Hexagonal RuPdB2 from first principles

This crystal was built from RuPtB2 (P-6m2; itself made from RhB by substitution) by replacing Pt by Pd.

How was it computed?
Structure relaxed by PBE in the program VASP. Relaxed separately: the machine-learned potential PET-OMat-S.

Computing times, on virtual CPUs of a shared server
Method | k-points | One run
PBE (VASP) | 11×11×8 | 28 s on 1 CPU
PET-OMat-S | n/a | under 1 s on 1 CPU
One run is the wall time to compute the 4-atom cell from scratch, at fixed geometry with those k-points, plus any analysis of its bands, orbitals and charges, which differs between methods.

The density of states is a broadened average over interpolated bands, and can be 20% or more from the value at the Fermi level itself. The Fermi velocity is from interpolated bands, which at times puts it 10 to 20% too low.

Where are the atoms?
{"space_group": "P-6m2 (No. 187)", "abc_angstrom": [3.383, 3.383, 4.286], "angles": [90, 90, 120], "sites": [["B", "2g", 0, 0, 0.2868], ["Ru", "1f", 0.6667, 0.3333, 0.5], ["Pd", "1c", 0.3333, 0.6667, 0]]}

What is known of its stability?
At 0 K, PET-OMat-S finds no imaginary vibration in a supercell of 32 atoms.

What does the calculation predict?
Property | Method and value
Formation energy (eV/atom) | PBE gives −0.169, PET-OMat-S gives −0.119
Volume per atom (Å³) | PBE gives 10.62, PET-OMat-S gives 10.61
Bulk modulus (GPa) | PET-OMat-S gives 224
Density of states at E_F (states/eV per atom) | PBE gives 0.16
Mean Fermi velocity (10⁵ m/s) | PBE gives 6.8

It has no band gap in PBE, and the states at the Fermi level are mainly Ru d and Pd d.